Computed properties of Ag4Pd (Ccce)

Ag4Pd was derived from Ag4In (Ccce; itself made from AuSn4 by substitution) by replacing In by Pd.

We optimised the atoms and lattice with plane-wave PBE in VASP, keeping the symmetry. For comparison we relaxed it with the machine-learned potential MACE-MPA-0.

Computing times, on virtual CPUs of a shared server
Method | k-points | One run
PBE (VASP) | 6×6×7 | 2.6 min on 2 CPUs
TPSS (VASP) | 6×6×7 | 5 min on 2 CPUs
MACE-MPA-0 | n/a | under 1 s on 1 CPU
One run is the wall time to compute the 10-atom cell from scratch, at fixed geometry with those k-points, plus any analysis of its bands, orbitals and charges, which differs between methods.

The cell's proportions changed by 31% as it relaxed. A machine-learned potential finds that this structure, once disturbed, distorts and gains at least 237 meV per atom. The density of states is a broadened average over interpolated bands, and can be 20% or more from the value at the Fermi level itself.

The crystal is orthorhombic (Ccce). Its primitive cell in JSON:
{"lattice_angstrom": [[2.7817, -6.2986, 0.0], [2.7817, 6.2986, 0.0], [0.0, 0.0, 5.5329]], "species": ["Ag", "Ag", "Ag", "Ag", "Ag", "Ag", "Ag", "Ag", "Pd", "Pd"], "fractional": [[0.4765, 0.1829, 0.8154], [0.5235, 0.8171, 0.8154], [0.9765, 0.6829, 0.6846], [0.8171, 0.5235, 0.1846], [0.6829, 0.9765, 0.3154], [0.1829, 0.4765, 0.1846], [0.3171, 0.0235, 0.3154], [0.0235, 0.3171, 0.6846], [0.0, 0.0, 0.0], [0.5, 0.5, 0.5]]}

Formation energy (eV/atom): PBE gives 0.207, MACE-MPA-0 gives 0.209
Volume per atom (Å³): PBE gives 19.39, MACE-MPA-0 gives 19.71
Density of states at E_F (states/eV per atom): PBE gives 0.29

It has no band gap in PBE.

A sample of this composition has been made, with a cell that fits Fm-3m (quoted by Zeledón et al., 2021).

At 0 K, MACE-MPA-0 finds it unstable, with imaginary vibration at the zone centre (down to 55i cm⁻¹). In PBE it is unstable against its elements.